Hexagonal Sr3Fe2WO9 from first principles

The starting structure is that of Ba3Cr2MoO9 (P63/mmc), with Cr replaced by Fe, Ba replaced by Sr, and Mo replaced by W.

Method
VASP relaxed the atoms and the lattice in PBE+U, with PBE PAW potentials (O, Fe_pv, Sr_sv, W_sv), a 520 eV cutoff, Gaussian smearing of 0.05 eV, U = 5.3 eV on Fe d, U = 6.2 eV on W d and 5×5×2 k-points along the computed cell's own vectors. r2SCAN was run once at that geometry, with no U, from the same starting spins. The spins are collinear and spin–orbit coupling is left out, so no moment has an orbital part. An atom's moment is the part within a sphere round it, so the atoms' moments needn't add up to the cell's. In a test, such moments on V to Ni lay typically 0.2 to 0.4 μB from measured ordered moments. In a test, a search of spin orders like the one below ended with antiparallel spins for three in four known antiferromagnets, and with parallel ones for seven in eight ferromagnets.

Computing times, on virtual CPUs of a shared server
Method | k-points | Work | Runs | Total CPU time
PBE+U (VASP) | 5×5×2 | 1 cell of 30 atoms, relaxed | 9 | 5.6 h
r2SCAN (VASP) | 5×5×2 | 1 cell of 30 atoms, fixed geometry | 1 | 78 min
A total includes any relaxation, mostly from another method's geometry, and further runs for band edges, spin states, other properties or references, whose cells and meshes can differ.

The PBE+U formation energy is against the pure elements, each relaxed by the same method but with no U on Fe or W. It includes the fitted corrections of Wang et al. (2021) that the Materials Project uses: −0.687 eV for each O, −2.256 eV for each Fe and −4.438 eV for each W. In a test on known compounds, such values lay typically 0.05 eV per atom from measured enthalpies, and over 0.18 in one case of ten. It doesn't show whether the crystal is stable against other compounds.

Results
Net spin moment of the 30-atom cell: PBE+U gives 0.00 μB, r2SCAN gives 0.00 μB
Formation energy: PBE+U gives −2.557 eV/atom
Volume: PBE+U gives 13.11 Å³ per atom

In PBE+U the state given has antiparallel spins that cancel, and a gap at the computed k-points. Its spins started with sizes of 5 μB on Fe. The crystal was first relaxed from a start with parallel spins, and two other patterns of signs were then tried at that geometry. The lower lay 21 meV per atom of Fe below the first state, so it was relaxed in its turn and is the one given. The first had parallel spins, with a net moment of 20.00 μB for this cell. An order that wasn't tried may lie lower. The relaxation kept the symmetry of the atoms and their starting spins. Any distortions of under 0.02 Å were then averaged out.

Structure
The crystal is hexagonal (P63/mmc). Its 30-atom cell in fractional coordinates:
a, b, c = 5.675, 5.675, 14.1 Å; α, β, γ = 90°, 90°, 120°
O 0.4929 0.9858 0.75
O 0.4929 0.5071 0.75
O 0.0142 0.5071 0.75
O 0.5071 0.0142 0.25
O 0.5071 0.4929 0.25
O 0.9858 0.4929 0.25
O 0.8394 0.6789 0.4196
O 0.8394 0.1606 0.4196
O 0.3211 0.1606 0.4196
O 0.1606 0.3211 0.5804
O 0.1606 0.8394 0.5804
O 0.6789 0.8394 0.5804
O 0.1606 0.3211 0.9196
O 0.1606 0.8394 0.9196
O 0.6789 0.8394 0.9196
O 0.8394 0.6789 0.0804
O 0.8394 0.1606 0.0804
O 0.3211 0.1606 0.0804
Fe 0.3333 0.6667 0.6588
Fe 0.6667 0.3333 0.1588
Fe 0.6667 0.3333 0.3412
Fe 0.3333 0.6667 0.8412
Sr 0 0 0.75
Sr 0 0 0.25
Sr 0.6667 0.3333 0.6142
Sr 0.3333 0.6667 0.3858
Sr 0.3333 0.6667 0.1142
Sr 0.6667 0.3333 0.8858
W 0 0 0.5
W 0 0 0

Spin moments in μB, in the same order of atoms:
PBE+U: 0.00 0.00 0.00 0.00 0.00 0.00 −0.05 −0.05 −0.05 0.05 0.05 0.05 −0.05 −0.05 −0.05 0.05 0.05 0.05 4.26 4.26 −4.26 −4.26 0.00 0.00 −0.02 0.02 −0.02 0.02 0.00 0.00
r2SCAN: 0.00 0.00 0.00 0.00 0.00 0.00 −0.07 −0.07 −0.07 0.07 0.07 0.07 −0.07 −0.07 −0.07 0.07 0.07 0.07 4.06 4.06 −4.06 −4.06 0.00 0.00 −0.02 0.02 −0.02 0.02 0.00 0.00